Relaxed structures: MgZnSe2

In MgZnSe2, one Se atom in 18 (next to 1 Mg and 3 Zn) was replaced by Cl or As. All runs used one cell of 36 atoms, in which the atoms and the lattice relaxed.

Cl substituting for Se (next to 1 Mg and 3 Zn) in MgZnSe2 (P3m1), 1 in 18, relaxed in r2SCAN:
{"group": "R3m", "cell": {"a": 12.432, "c": 20.091}, "sites": [["Cl", "3a", 0, 0, 0.9866], ["Mg", "3a", 0, 0, 0.1092], ["Mg", "3a", 0, 0, 0.4443], ["Mg", "3a", 0, 0, 0.7785], ["Mg", "18c", 0.0005, 0.3338, 0.1122], ["Se", "3a", 0, 0, 0.3156], ["Se", "3a", 0, 0, 0.6497], ["Se", "9b", 0.1103, 0.2206, 0.1542], ["Se", "9b", 0.1108, 0.2217, 0.8228], ["Se", "9b", 0.1109, 0.2217, 0.4885], ["Se", "18c", 0.0027, 0.3351, 0.3166], ["Zn", "9b", 0.0885, 0.5443, 0.6101], ["Zn", "9b", 0.1102, 0.2204, 0.6108], ["Zn", "9b", 0.1105, 0.221, 0.278]]}

Cl substituting for Se (next to 1 Mg and 3 Zn) in MgZnSe2 (P3m1), 1 in 18, relaxed in PBE:
{"group": "R3m", "cell": {"a": 12.576, "c": 20.293}, "sites": [["Cl", "3a", 0, 0, 0.6545], ["Mg", "3a", 0, 0, 0.1112], ["Mg", "3a", 0, 0, 0.4458], ["Mg", "3a", 0, 0, 0.7757], ["Mg", "18c", 0.0011, 0.3342, 0.779], ["Se", "3a", 0, 0, 0.3171], ["Se", "3a", 0, 0, 0.9827], ["Se", "9b", 0.1103, 0.2206, 0.8206], ["Se", "9b", 0.1108, 0.2216, 0.1551], ["Se", "9b", 0.1111, 0.5555, 0.1557], ["Se", "18c", 0.0036, 0.3351, 0.9834], ["Zn", "9b", 0.0831, 0.5416, 0.276], ["Zn", "9b", 0.1099, 0.2199, 0.2777], ["Zn", "9b", 0.1101, 0.2202, 0.9446]]}

As substituting for Se (next to 1 Mg and 3 Zn) in MgZnSe2 (P3m1), 1 in 18, spin-polarized, relaxed in r2SCAN:
{"group": "R3m", "cell": {"a": 12.275, "c": 20.312}, "sites": [["As", "3a", 0, 0, 0.9865], ["Mg", "3a", 0, 0, 0.1135], ["Mg", "3a", 0, 0, 0.4451], ["Mg", "3a", 0, 0, 0.7773], ["Mg", "18c", 0.0004, 0.3343, 0.7774], ["Se", "3a", 0, 0, 0.3174], ["Se", "3a", 0, 0, 0.6495], ["Se", "9b", 0.11, 0.555, 0.8243], ["Se", "9b", 0.1104, 0.5552, 0.4882], ["Se", "9b", 0.1106, 0.5553, 0.1559], ["Se", "18c", 0.0001, 0.3323, 0.9831], ["Zn", "9b", 0.1079, 0.2158, 0.9425], ["Zn", "9b", 0.1109, 0.5554, 0.2771], ["Zn", "9b", 0.1109, 0.5554, 0.9445]]}

As substituting for Se (next to 1 Mg and 3 Zn) in MgZnSe2 (P3m1), 1 in 18, spin-polarized, relaxed in PBE (doubtful):
{"group": "R3m", "cell": {"a": 12.425, "c": 20.423}, "sites": [["As", "3a", 0, 0, 0.9851], ["Mg", "3a", 0, 0, 0.113], ["Mg", "3a", 0, 0, 0.445], ["Mg", "3a", 0, 0, 0.7782], ["Mg", "18c", 0, 0.3337, 0.7777], ["Se", "3a", 0, 0, 0.3169], ["Se", "3a", 0, 0, 0.6499], ["Se", "9b", 0.1102, 0.5551, 0.8233], ["Se", "9b", 0.1102, 0.5551, 0.4882], ["Se", "9b", 0.111, 0.5555, 0.1556], ["Se", "18c", 0.0002, 0.3331, 0.983], ["Zn", "9b", 0.1076, 0.2152, 0.9438], ["Zn", "9b", 0.1105, 0.5553, 0.9444], ["Zn", "9b", 0.1111, 0.5555, 0.2774]]}
